Relaxed structures from a DFT study of Mn on Si's site in Si3N4 (P31c)

They can include metastable forms and reference structures, such as a clean host or a free molecule. Learned potentials proposed many of the starting structures, and made any amorphous part.

A periodic cell (MnN96Si71, charge +1, atomic moments summing to 1.9 μB), relaxed in r2SCAN:
168
Lattice="0 13.4278 0 11.6288 6.7139 0 -3.8763 6.7139 -11.2395" pbc="T T T"
Si 7.526 19.678 -11.227
N -2.775 8.887 -11.057
N 1.247 11.309 -11.022
N -2.449 13.43 -11.019
N 5.295 13.405 -11.026
N 1.207 15.565 -11.023
N -2.626 18.024 -11.024
N 5.167 18.016 -11.023
N 1.424 20.118 -11.02
N 5.083 22.274 -11.026
N 2.72 9.328 -9.707
N -1.695 11.116 -9.707
N 2.846 13.118 -9.709
N -1.159 16.048 -9.713
N 2.195 17.827 -9.71
N -1.035 19.849 -9.713
N 6.73 19.845 -9.698
N 6.061 24.539 -9.709
Si 1.314 12.304 -9.598
Si 6.115 12.841 -9.599
Si -1.629 12.86 -9.592
N -0.001 13.428 -9.595
N 7.748 13.424 -9.602
Si 0.313 15.13 -9.599
Si 8.078 15.108 -9.577
N 6.589 16.04 -9.636
Si -2.557 19.015 -9.603
Si 5.208 19.02 -9.579
Si 2.249 19.561 -9.598
N 3.886 20.131 -9.598
Si 4.192 21.84 -9.599
N 0.001 8.954 -8.749
N 3.861 15.664 -8.739
N 7.753 22.382 -8.745
Si -0.219 7.265 -8.432
Si 1.576 9.605 -8.432
Si -1.34 9.99 -8.422
Si 3.648 13.972 -8.43
Si -2.303 16.321 -8.437
Si 5.403 16.323 -8.383
Si 2.511 16.704 -8.428
Si 7.535 20.702 -8.414
Si 6.4 23.415 -8.43
N -2.621 8.826 -8.217
N 1.201 11.29 -8.215
N -2.455 13.449 -8.21
N 5.3 13.459 -8.218
N 1.239 15.543 -8.212
N -2.667 18.008 -8.218
N 5.085 18.01 -8.2
N 1.424 20.164 -8.215
N 5.124 22.252 -8.215
N -1.025 7.021 -6.9
N 2.184 9.029 -6.899
N -1.161 10.81 -6.898
N 6.59 10.81 -6.9
N 2.846 13.731 -6.899
N -1.689 15.742 -6.907
N 6.048 15.74 -6.88
N 2.713 17.525 -6.898
N 6.722 20.447 -6.895
Si 2.243 7.297 -6.788
Si 0.314 11.728 -6.786
Si 8.063 11.726 -6.794
N -0.001 13.428 -6.783
N 7.751 13.429 -6.791
Si -1.628 14.009 -6.788
Si 6.119 14.003 -6.783
Si 1.316 14.549 -6.79
Si 9.073 14.544 -6.784
Si 4.18 18.448 -6.777
N 3.873 20.146 -6.784
Si 5.191 21.266 -6.786
N 3.875 11.19 -5.933
N 0.001 17.906 -5.94
N 7.749 17.902 -5.934
Si -0.218 6.164 -5.624
Si 2.524 10.155 -5.622
Si 5.446 10.538 -5.621
Si 3.652 12.876 -5.619
Si -1.351 16.875 -5.64
Si 6.397 16.873 -5.61
Si 9.321 17.25 -5.623
Si 1.569 17.252 -5.622
Si 7.529 19.589 -5.621
N 1.422 6.694 -5.403
N 5.084 8.85 -5.402
N 1.246 11.316 -5.403
N 8.997 11.316 -5.41
N 5.297 13.401 -5.401
N 1.209 15.564 -5.407
N 8.955 15.563 -5.407
N 5.115 18.028 -5.399
N 9.173 20.119 -5.407
N -1.165 2.615 -4.112
N -1.027 6.411 -4.091
N 2.716 9.331 -4.092
N 6.062 11.112 -4.087
N 2.847 13.123 -4.085
N 6.592 16.048 -4.086
N 2.186 17.827 -4.088
N 9.94 17.822 -4.094
N 6.719 19.831 -4.091
Si 2.245 6.134 -3.98
N 3.873 6.713 -3.973
Si 4.188 8.415 -3.981
Si 1.317 12.305 -3.979
Si 9.07 12.31 -3.99
Si 6.12 12.845 -3.977
N -0.003 13.426 -3.974
N 7.751 13.427 -3.976
Si 0.308 15.127 -3.993
Si 8.062 15.129 -3.982
Si 5.188 19.018 -3.977
Si 9.999 19.554 -3.992
N 7.74 8.941 -3.14
N 0 8.954 -3.127
N 3.878 15.665 -3.123
Si 9.303 9.603 -2.867
Si -0.219 7.269 -2.821
Si 7.52 7.253 -2.816
Si 1.574 9.605 -2.818
Si 6.394 9.983 -2.815
Si 3.655 13.979 -2.81
Si 5.451 16.315 -2.808
Si 2.526 16.695 -2.822
Si 10.276 16.699 -2.815
N 1.42 6.73 -2.591
N 5.117 8.827 -2.592
N 1.21 11.291 -2.594
N 8.969 11.285 -2.608
N 5.296 13.444 -2.59
N 1.233 15.548 -2.602
N 8.994 15.542 -2.598
N 5.085 18.003 -2.592
N 9.162 20.137 -2.604
N 2.726 4.086 -1.282
N 6.723 7.018 -1.279
N 2.19 9.031 -1.285
N 9.931 8.98 -1.348
N 6.609 10.792 -1.274
N 2.843 13.754 -1.269
N 10.597 13.751 -1.283
N 6.069 15.734 -1.279
N 10.467 17.519 -1.28
Si 4.201 5.016 -1.17
N 3.877 6.713 -1.165
Si 9.993 7.234 -1.186
Si 2.254 7.301 -1.179
Si 5.193 7.838 -1.168
Si 0.318 11.71 -1.17
Si 8.079 11.708 -1.186
N 0 13.414 -1.169
N 7.759 13.41 -1.164
Si 6.123 13.998 -1.167
Si 1.301 14.546 -1.192
Si 9.056 14.555 -1.175
N 0.047 4.555 -0.329
N 3.881 11.194 -0.315
N 7.75 17.901 -0.313
Si 1.613 3.834 0
Si 7.524 6.159 -0.002
Mn 10.394 10.092 -0.018
Si 2.531 10.154 -0.006
Si 5.452 10.537 -0.001
Si 3.655 12.881 0
Si 6.402 16.861 -0.001
Si 9.322 17.248 -0.003

A periodic cell (MnN96Si71, charge -1, atomic moments summing to 3.7 μB), relaxed in r2SCAN:
168
Lattice="0 13.4278 0 11.6288 6.7139 0 -3.8763 6.7139 -11.2395" pbc="T T T"
N -2.719 8.865 -11.032
N 1.248 11.315 -11.024
N 5.307 13.38 -11.044
N -2.448 13.463 -11.006
N 1.213 15.561 -11.028
N -2.617 18.005 -11.03
N 5.094 18.143 -11.019
N 1.424 20.118 -11.025
N 5.073 22.279 -11.026
N 2.718 9.343 -9.707
N -1.689 11.114 -9.72
N 2.855 13.12 -9.713
N -1.149 16.046 -9.716
N 2.186 17.827 -9.708
N -1.021 19.829 -9.713
N 6.733 19.851 -9.702
N 6.065 24.538 -9.714
Si 1.322 12.307 -9.602
Si -1.63 12.852 -9.606
Si 6.129 12.853 -9.608
N 0.004 13.426 -9.594
N 7.769 13.401 -9.606
Si 0.321 15.126 -9.602
Si 8.039 15.115 -9.577
N 6.579 15.93 -9.552
Si -2.551 19.005 -9.611
Si 5.197 19.031 -9.593
Si 2.252 19.564 -9.599
N 3.87 20.161 -9.569
Si 4.187 21.849 -9.596
N 0.006 8.951 -8.755
N 3.867 15.664 -8.719
N 7.755 22.38 -8.746
Si -0.225 7.264 -8.433
Si 1.573 9.605 -8.435
Si -1.35 9.982 -8.446
Si 3.66 13.975 -8.43
Si -2.301 16.314 -8.447
Si 5.448 16.309 -8.391
Si 2.524 16.701 -8.428
Si 7.538 20.693 -8.432
Si 6.403 23.415 -8.437
N -2.602 8.806 -8.22
N 1.209 11.292 -8.217
N -2.45 13.447 -8.215
N 5.294 13.427 -8.209
N 1.242 15.54 -8.213
N -2.661 18 -8.22
N 5.085 18.01 -8.202
N 1.418 20.162 -8.215
N 5.123 22.261 -8.211
N -1.026 7.015 -6.897
N 2.184 9.025 -6.903
N -1.161 10.803 -6.912
N 6.594 10.805 -6.902
N 2.845 13.721 -6.9
N -1.684 15.737 -6.92
N 2.712 17.527 -6.898
N 6.726 20.447 -6.903
Si 2.244 7.289 -6.791
Si 0.311 11.722 -6.794
Si 8.066 11.727 -6.801
N 0 13.424 -6.785
N 7.748 13.427 -6.797
Si -1.63 14.003 -6.795
Si 6.113 14.003 -6.786
Si 1.319 14.546 -6.791
Si 9.07 14.543 -6.796
N 6.01 15.731 -6.832
Si 4.188 18.441 -6.789
N 3.874 20.144 -6.776
Si 5.194 21.262 -6.792
N 0.007 17.906 -5.953
N 3.875 11.183 -5.934
N 7.743 17.89 -5.932
Si -1.345 16.874 -5.657
Si -0.218 6.16 -5.624
Si 2.525 10.149 -5.627
Si 5.45 10.534 -5.623
Si 3.653 12.87 -5.622
Si 6.385 16.862 -5.598
Si 1.572 17.245 -5.625
Si 9.32 17.235 -5.639
Si 7.522 19.58 -5.629
N 1.423 6.692 -5.402
N 5.087 8.847 -5.407
N 1.246 11.31 -5.409
N 9.006 11.32 -5.423
N 5.298 13.384 -5.401
N 1.214 15.557 -5.405
N 8.953 15.552 -5.41
N 5.108 18.024 -5.396
N 9.169 20.104 -5.419
N -1.025 6.399 -4.09
N 2.72 9.325 -4.099
N 6.066 11.105 -4.09
N 2.841 13.117 -4.091
N -1.164 16.046 -4.149
N 6.595 16.047 -4.069
N 2.18 17.822 -4.088
N 9.963 17.799 -4.121
N 6.707 19.83 -4.105
Si 2.241 6.13 -3.976
N 3.869 6.71 -3.972
Si 4.194 8.41 -3.983
Si 1.308 12.3 -3.981
Si 9.069 12.295 -3.985
Si 6.12 12.839 -3.975
N -0.014 13.419 -3.98
N 7.75 13.42 -3.988
Si 0.298 15.126 -3.987
Si 8.063 15.122 -3.982
Si 5.184 19.016 -3.981
Si 9.989 19.529 -4.001
N 7.743 8.92 -3.167
N 0.006 8.942 -3.14
N 3.876 15.661 -3.134
Si 9.324 9.568 -2.861
Si 7.531 7.233 -2.826
Si -0.221 7.259 -2.811
Si 1.577 9.592 -2.824
Si 6.414 9.969 -2.819
Si 3.644 13.977 -2.812
Si 5.444 16.318 -2.806
Si 2.523 16.691 -2.814
Si 10.283 16.689 -2.828
N 1.425 6.737 -2.591
N 5.12 8.822 -2.595
N 1.212 11.275 -2.604
N 8.947 11.265 -2.619
N 5.289 13.447 -2.595
N 1.246 15.529 -2.607
N 8.997 15.544 -2.604
N 5.086 18.006 -2.594
N 9.128 20.027 -2.614
N 9.985 8.872 -1.476
N 2.737 4.07 -1.28
N 6.723 7.011 -1.288
N 2.203 9.028 -1.294
N 6.607 10.795 -1.288
N 2.84 13.743 -1.275
N 10.598 13.774 -1.28
N 6.047 15.742 -1.273
N 10.475 17.497 -1.287
Si 4.191 5.007 -1.17
N 3.878 6.709 -1.166
Si 9.995 7.215 -1.232
Si 2.251 7.296 -1.168
Si 5.197 7.83 -1.172
Si 0.325 11.695 -1.173
Si 8.082 11.732 -1.176
N 0.009 13.381 -1.176
N 7.74 13.44 -1.199
Si 6.118 14.007 -1.174
Si 1.288 14.546 -1.17
Si 9.057 14.556 -1.176
N 0.086 4.592 -0.434
N 3.889 11.19 -0.324
N 7.75 17.897 -0.32
Mn 10.322 10.114 -0.066
Si 1.56 3.836 -0.018
Si 7.536 6.159 -0.01
Si 2.544 10.147 -0.012
Si 5.463 10.535 -0.009
Si 3.657 12.877 -0.009
Si 11.408 12.916 -0.005
Si 6.4 16.868 -0.002
Si 9.325 17.25 -0.006

A periodic cell (MnN96Si71, charge -2, atomic moments summing to 4.5 μB), relaxed in r2SCAN:
168
Lattice="0 13.4278 0 11.6288 6.7139 0 -3.8763 6.7139 -11.2395" pbc="T T T"
Si 2.52 23.589 -11.237
N -2.666 8.844 -11.009
N 1.249 11.325 -11.018
N 5.306 13.379 -11.048
N -2.448 13.514 -10.979
N 1.205 15.564 -11.027
N -2.621 18.001 -11.028
N 4.958 18.15 -10.994
N 1.42 20.122 -11.026
N 5.066 22.281 -11.023
N 2.716 9.356 -9.702
N -1.67 11.12 -9.717
N 2.852 13.126 -9.712
N -1.15 16.055 -9.713
N 2.157 17.829 -9.699
N -1.022 19.82 -9.709
N 6.719 19.843 -9.71
N 6.063 24.542 -9.715
Si 1.319 12.313 -9.596
Si -1.634 12.856 -9.606
Si 6.13 12.864 -9.611
N 0.004 13.433 -9.585
N 7.772 13.398 -9.606
Si 0.317 15.131 -9.598
Si 8.053 15.12 -9.574
Si -2.556 19.004 -9.611
Si 5.172 19.026 -9.61
Si 2.245 19.566 -9.597
Si 4.18 21.854 -9.591
N 6.611 15.916 -9.486
N 3.853 20.179 -9.544
N 0.012 8.949 -8.75
N 3.867 15.669 -8.71
N 7.747 22.376 -8.747
Si -1.345 9.984 -8.452
Si -0.229 7.263 -8.43
Si 1.572 9.608 -8.431
Si 3.659 13.981 -8.429
Si -2.31 16.31 -8.449
Si 5.456 16.317 -8.385
Si 2.523 16.705 -8.426
Si 7.526 20.682 -8.445
Si 6.4 23.417 -8.439
N -2.577 8.796 -8.213
N 1.209 11.296 -8.21
N -2.458 13.443 -8.211
N 5.287 13.421 -8.206
N 1.239 15.543 -8.208
N -2.668 17.996 -8.222
N 5.077 18.017 -8.195
N 1.412 20.158 -8.207
N 5.117 22.269 -8.208
N -1.027 7.011 -6.892
N 2.18 9.025 -6.899
N -1.165 10.8 -6.91
N 6.59 10.807 -6.904
N 2.838 13.722 -6.899
N -1.692 15.737 -6.923
N 2.706 17.528 -6.89
N 6.72 20.447 -6.904
Si 2.239 7.288 -6.787
Si 0.303 11.724 -6.792
Si 8.059 11.732 -6.806
N -0.007 13.426 -6.782
N 7.741 13.431 -6.8
Si -1.639 14.003 -6.794
Si 6.106 14.007 -6.787
Si 1.312 14.548 -6.786
Si 9.07 14.541 -6.793
N 5.983 15.73 -6.81
Si 4.185 18.44 -6.786
N 3.87 20.144 -6.766
Si 5.189 21.263 -6.794
N 0.004 17.906 -5.957
N 3.867 11.183 -5.939
N 7.736 17.886 -5.925
Si -1.353 16.878 -5.663
Si -0.224 6.157 -5.616
Si 2.517 10.152 -5.625
Si 5.443 10.536 -5.628
Si 3.645 12.87 -5.622
Si 6.374 16.859 -5.59
Si 1.566 17.244 -5.617
Si 9.315 17.23 -5.639
Si 7.515 19.578 -5.631
N 1.417 6.693 -5.396
N 5.078 8.848 -5.408
N 1.237 11.312 -5.407
N 9.001 11.325 -5.431
N 5.29 13.381 -5.402
N 8.949 15.548 -5.407
N 1.204 15.556 -5.399
N 5.101 18.024 -5.388
N 9.162 20.1 -5.418
N -1.178 16.052 -4.163
N -1.031 6.393 -4.082
N 2.713 9.326 -4.101
N 6.051 11.104 -4.095
N 2.834 13.116 -4.091
N 6.593 16.05 -4.059
N 2.171 17.822 -4.081
N 9.968 17.787 -4.124
N 6.696 19.83 -4.109
Si 2.234 6.129 -3.967
N 3.862 6.71 -3.969
Si 4.185 8.408 -3.983
Si 1.298 12.304 -3.98
Si 9.058 12.289 -3.982
Si 6.112 12.838 -3.976
N -0.028 13.42 -3.978
N 7.743 13.42 -3.995
Si 0.278 15.132 -3.975
Si 8.058 15.12 -3.977
Si 5.177 19.018 -3.977
Si 9.977 19.517 -3.999
N 7.722 8.914 -3.196
N 0.003 8.934 -3.136
N 3.871 15.663 -3.142
Si 9.303 9.566 -2.868
Si -0.229 7.249 -2.796
Si 7.525 7.23 -2.828
Si 1.571 9.59 -2.823
Si 6.403 9.966 -2.827
Si 3.635 13.98 -2.812
Si 5.435 16.32 -2.801
Si 2.515 16.689 -2.803
Si 10.281 16.681 -2.824
N 1.424 6.741 -2.584
N 5.107 8.819 -2.598
N 1.206 11.274 -2.607
N 8.913 11.263 -2.623
N 5.28 13.449 -2.599
N 1.243 15.521 -2.605
N 8.995 15.54 -2.601
N 5.087 18.009 -2.59
N 9.101 19.98 -2.615
N 9.965 8.833 -1.538
N 2.757 4.05 -1.273
N 6.717 7.016 -1.285
Si 9.984 7.213 -1.252
N 2.204 9.032 -1.297
N 6.571 10.799 -1.307
N 2.835 13.734 -1.278
N 10.596 13.765 -1.269
N 6.032 15.749 -1.265
N 10.475 17.493 -1.285
Si 4.186 5.004 -1.165
N 3.873 6.708 -1.161
Si 2.244 7.298 -1.153
Si 5.189 7.832 -1.173
Si 0.322 11.696 -1.171
Si 8.05 11.734 -1.167
N 0.004 13.375 -1.176
N 7.725 13.457 -1.221
Si 6.11 14.014 -1.177
Si 1.281 14.549 -1.157
Si 9.057 14.548 -1.169
N 0.131 4.597 -0.44
N 3.88 11.191 -0.323
N 7.747 17.901 -0.319
Si 1.545 3.837 -0.018
Si 7.537 6.164 -0.008
Si 2.541 10.148 -0.013
Mn 10.236 10.054 -0.039
Si 5.456 10.539 -0.01
Si 3.654 12.878 -0.008
Si 11.427 12.875 -0.007
Si 9.321 17.251 -0.006

A periodic cell (MnN96Si71, atomic moments summing to 2.8 μB), relaxed in r2SCAN:
168
Lattice="0 13.4278 0 11.6288 6.7139 0 -3.8763 6.7139 -11.2395" pbc="T T T"
Si 7.536 19.694 -11.223
N -2.75 8.887 -11.051
N 1.244 11.31 -11.023
N 5.296 13.37 -11.033
N -2.44 13.483 -10.999
N 1.211 15.563 -11.024
N -2.621 18.016 -11.025
N 5.164 18.109 -11.033
N 1.427 20.119 -11.024
N 5.076 22.277 -11.024
N 2.714 9.333 -9.706
N -1.695 11.127 -9.711
N 2.846 13.115 -9.71
N -1.151 16.054 -9.711
N 2.192 17.827 -9.709
N -1.029 19.838 -9.713
N 6.736 19.869 -9.691
N 6.064 24.532 -9.71
Si 1.315 12.303 -9.599
Si 6.121 12.84 -9.6
Si -1.627 12.87 -9.594
N 0.005 13.43 -9.592
N 7.758 13.406 -9.606
Si 0.318 15.132 -9.597
Si 8.045 15.108 -9.588
N 6.56 15.95 -9.642
Si -2.554 19.009 -9.604
Si 5.21 19.033 -9.593
Si 2.251 19.562 -9.598
N 3.878 20.146 -9.583
Si 4.187 21.844 -9.596
N -0.003 8.952 -8.752
N 3.86 15.659 -8.732
N 7.759 22.387 -8.735
Si -0.221 7.263 -8.434
Si 1.57 9.602 -8.432
Si -1.353 9.988 -8.437
Si 3.653 13.969 -8.43
Si -2.296 16.321 -8.433
Si 5.427 16.309 -8.418
Si 2.519 16.701 -8.428
Si 7.541 20.706 -8.412
Si 6.402 23.415 -8.428
N -2.624 8.819 -8.226
N 1.202 11.288 -8.215
N 5.293 13.433 -8.211
N -2.45 13.451 -8.205
N 1.239 15.544 -8.209
N -2.658 18.006 -8.213
N 5.086 18.006 -8.214
N 1.421 20.163 -8.214
N 5.124 22.256 -8.212
N -1.027 7.018 -6.901
N 2.183 9.026 -6.9
N -1.165 10.804 -6.906
N 6.594 10.808 -6.897
N 2.844 13.725 -6.898
N -1.683 15.74 -6.904
N 6.036 15.734 -6.88
N 2.713 17.525 -6.899
N 6.724 20.45 -6.894
Si 2.245 7.292 -6.789
Si 0.309 11.722 -6.79
Si 8.066 11.727 -6.794
N 0 13.424 -6.783
N 7.748 13.427 -6.794
Si -1.628 14.007 -6.785
Si 6.114 14.001 -6.788
Si 1.316 14.546 -6.79
Si 9.068 14.544 -6.796
Si 4.189 18.44 -6.792
N 3.875 20.142 -6.781
Si 5.191 21.264 -6.787
N 3.876 11.186 -5.933
N 0.001 17.904 -5.936
N 7.745 17.894 -5.935
Si -0.222 6.163 -5.621
Si 2.525 10.152 -5.624
Si 5.449 10.535 -5.62
Si 3.652 12.872 -5.62
Si -1.35 16.87 -5.633
Si 6.39 16.861 -5.618
Si 9.319 17.241 -5.631
Si 1.571 17.25 -5.622
Si 7.526 19.582 -5.624
N 1.421 6.693 -5.402
N 5.083 8.848 -5.402
N 1.243 11.31 -5.406
N 9 11.315 -5.412
N 5.296 13.396 -5.401
N 1.209 15.561 -5.406
N 8.953 15.555 -5.413
N 5.113 18.022 -5.404
N 9.171 20.11 -5.41
N -1.169 2.608 -4.113
N -1.026 6.406 -4.086
N 2.718 9.329 -4.095
N 6.064 11.106 -4.085
N 2.844 13.12 -4.087
N 6.589 16.042 -4.087
N 2.182 17.827 -4.087
N 9.951 17.808 -4.108
N 6.712 19.825 -4.099
Si 2.243 6.135 -3.977
N 3.872 6.712 -3.973
Si 4.19 8.413 -3.979
Si 1.312 12.303 -3.982
Si 9.071 12.298 -3.982
Si 6.12 12.84 -3.977
N -0.01 13.421 -3.977
N 7.752 13.419 -3.979
Si 0.303 15.123 -3.99
Si 8.061 15.123 -3.986
Si 5.184 19.014 -3.984
Si 9.992 19.537 -3.995
N 7.739 8.925 -3.15
N 0.005 8.952 -3.137
N 3.873 15.663 -3.128
Si 7.522 7.237 -2.819
Si -0.218 7.27 -2.815
Si 1.576 9.604 -2.821
Si 9.307 9.577 -2.843
Si 6.406 9.976 -2.812
Si 3.649 13.977 -2.811
Si 5.446 16.313 -2.812
Si 2.521 16.693 -2.819
Si 10.279 16.695 -2.821
N 1.423 6.735 -2.587
N 5.118 8.826 -2.591
N 1.212 11.288 -2.599
N 8.966 11.272 -2.604
N 5.29 13.443 -2.594
N 1.235 15.539 -2.604
N 8.992 15.546 -2.605
N 5.083 18.001 -2.597
N 9.142 20.076 -2.61
N 9.913 8.908 -1.366
N 2.727 4.085 -1.284
N 6.722 7.01 -1.28
N 2.2 9.036 -1.29
N 6.615 10.795 -1.276
N 2.841 13.748 -1.27
N 10.602 13.777 -1.28
N 6.056 15.736 -1.279
N 10.472 17.51 -1.283
Si 4.197 5.013 -1.173
N 3.878 6.712 -1.164
Si 9.982 7.211 -1.201
Si 2.256 7.307 -1.171
Si 5.196 7.834 -1.169
Si 0.322 11.706 -1.171
Si 8.089 11.726 -1.172
N 0.001 13.401 -1.173
N 7.749 13.43 -1.186
Si 6.121 14.002 -1.175
Si 1.294 14.548 -1.181
Si 9.055 14.561 -1.177
N 0.07 4.611 -0.348
N 3.887 11.193 -0.319
N 7.746 17.892 -0.317
Mn 10.397 10.122 -0.069
Si 1.592 3.844 -0.006
Si 7.525 6.15 -0.003
Si 2.539 10.154 -0.008
Si 5.46 10.537 -0.005
Si 3.659 12.88 -0.003
Si 6.397 16.86 -0.002
Si 9.322 17.249 -0.004

A periodic cell (MnN48Si35, charge +1, net moment 2 μB), relaxed in HSE06:
84
Lattice="3.8763 -6.7139 5.6197 -7.7525 0 5.6197 -3.8763 -6.7139 -5.6197" pbc="T T T"
N -3.883 -6.715 -3.974
N -2.663 -8.858 -2.604
N -6.332 -6.678 -2.589
N -2.62 -4.6 -2.598
N -1.694 -11.154 -1.333
N -5.018 -9.341 -1.273
N -8.791 -6.388 -1.264
N -1.034 -6.393 -1.281
N -5.568 -4.405 -1.261
N -1.165 -2.616 -1.271
Si -3.544 -8.433 -1.177
N -3.868 -6.73 -1.162
Si -5.503 -6.143 -1.158
Si -2.569 -5.588 -1.164
Mn -1.227 -10.054 -0.017
Si -6.177 -9.596 -0.002
Si -7.977 -7.26 0.003
Si -0.233 -7.181 0.017
Si -5.223 -3.274 0.012
Si -2.31 -2.886 0.008
N -2.567 -8.849 0.216
N -6.33 -6.743 0.221
N -2.678 -4.575 0.215
N -5.556 -9.027 1.53
N -8.791 -7.001 1.53
N -1.031 -7.013 1.543
N -5.036 -4.101 1.535
N -1.689 -2.313 1.539
N -1.169 -10.81 1.588
Si -10.311 -7.836 1.636
Si -5.503 -7.294 1.644
N -3.868 -6.724 1.644
Si -3.563 -5.016 1.644
Si -1.64 -0.584 1.649
Si 0.322 -11.745 1.663
Si -2.55 -7.841 1.657
N -3.888 -11.189 2.507
N -7.755 -4.472 2.495
N -0.01 -4.48 2.49
Si -4.106 -12.876 2.819
Si -5.236 -10.152 2.805
Si -7.973 -6.155 2.805
Si -0.231 -6.159 2.827
Si -6.18 -3.826 2.805
Si 1.555 -3.826 2.763
Si -9.093 -3.434 2.821
Si -1.356 -3.442 2.812
Si -2.343 -10.537 2.858
N -6.518 -11.306 3.022
N -2.67 -8.85 3.037
N -6.333 -6.691 3.026
N 1.408 -6.709 3.026
N -2.626 -4.607 3.028
N -6.554 -2.142 3.026
N -5.033 -9.336 4.344
N -5.563 -4.396 4.334
Si -6.457 -12.308 4.431
N -1.034 -6.409 4.35
Si 2.241 -6.189 4.446
Si -5.505 -6.125 4.444
Si -3.559 -8.405 4.462
N -3.88 -6.711 4.459
Si -2.563 -5.587 4.457
Si -7.435 -1.714 4.454
N -0.004 -8.95 5.317
N -7.72 -8.882 5.303
N -3.872 -2.228 5.307
Si -6.145 -9.592 5.626
Si -0.233 -7.267 5.63
Si -5.216 -3.269 5.604
N -6.662 -11.25 5.801
N -2.627 -8.824 5.841
N -6.33 -6.719 5.84
N 1.416 -6.74 5.842
N -2.674 -4.568 5.836
N -6.497 -2.112 5.835
N -5.041 -4.098 7.132
N -5.568 -9.027 7.153
N -1.034 -7.015 7.162
Si -2.562 -7.835 7.267
Si -5.506 -7.286 7.261
N -3.88 -6.713 7.269
Si -3.569 -5.011 7.252
N -3.878 -6.727 10.077

A periodic cell (MnN48Si35, net moment 3 μB), relaxed in HSE06:
84
Lattice="3.8763 -6.7139 5.6197 -7.7525 0 5.6197 -3.8763 -6.7139 -5.6197" pbc="T T T"
N -3.868 -6.74 -3.976
N -2.659 -8.872 -2.594
N -6.344 -6.7 -2.582
N -2.624 -4.598 -2.605
N -1.703 -11.225 -1.343
N -5.014 -9.335 -1.27
N -8.795 -6.396 -1.262
N -1.031 -6.366 -1.278
N -5.592 -4.4 -1.258
N -1.161 -2.625 -1.273
Si -3.539 -8.407 -1.167
N -3.883 -6.704 -1.181
Si -5.514 -6.134 -1.165
Si -2.574 -5.576 -1.17
Mn -1.225 -10.016 -0.059
Si -6.171 -9.594 -0.001
Si -7.977 -7.262 0.005
Si -0.229 -7.168 0.02
Si -5.232 -3.276 0.006
Si -2.309 -2.883 0.009
N -2.58 -8.744 0.204
N -6.332 -6.74 0.223
N -2.682 -4.569 0.218
N -5.562 -9.024 1.536
N -8.783 -7.015 1.536
N -1.033 -6.986 1.547
N -5.036 -4.091 1.535
N -1.684 -2.32 1.541
N -1.197 -10.912 1.59
Si -10.304 -7.853 1.644
Si -2.552 -7.822 1.643
Si -5.504 -7.288 1.648
Si -3.564 -5.007 1.649
Si 0.292 -11.75 1.658
N -3.879 -6.704 1.66
Si -1.633 -0.585 1.653
N -3.892 -11.194 2.509
N -7.752 -4.47 2.488
N -0.004 -4.486 2.493
Si -4.108 -12.877 2.821
Si -2.323 -10.549 2.822
Si -5.23 -10.155 2.809
Si -7.976 -6.152 2.809
Si -0.223 -6.166 2.832
Si -6.18 -3.825 2.805
Si 1.566 -3.85 2.795
Si -9.1 -3.437 2.81
Si -1.342 -3.444 2.818
N -6.515 -11.309 3.027
N -2.668 -8.852 3.022
N 1.393 -6.765 3.028
N -6.334 -6.685 3.033
N -2.626 -4.598 3.033
N -6.553 -2.143 3.024
N -5.027 -9.335 4.341
N -5.555 -4.392 4.331
Si -6.462 -12.306 4.445
Si -3.553 -8.41 4.447
N -1.033 -6.408 4.358
Si 2.232 -6.21 4.437
N -3.876 -6.712 4.462
Si -5.501 -6.122 4.452
Si -2.561 -5.585 4.459
Si -7.432 -1.719 4.456
N -0.008 -8.957 5.317
N -7.692 -8.828 5.288
N -3.868 -2.231 5.308
Si -6.159 -9.584 5.618
Si -0.232 -7.274 5.633
Si -5.211 -3.274 5.61
N -6.636 -11.251 5.811
N -2.628 -8.819 5.837
N 1.419 -6.772 5.84
N -2.674 -4.567 5.84
N -6.492 -2.123 5.835
N -6.327 -6.671 5.857
N -5.552 -9.027 7.142
N -5.038 -4.095 7.137
N -1.037 -7.019 7.163
Si -2.567 -7.834 7.266
Si -5.512 -7.288 7.257
N -3.882 -6.711 7.273
Si -3.57 -5.009 7.261
N -3.876 -6.739 10.078
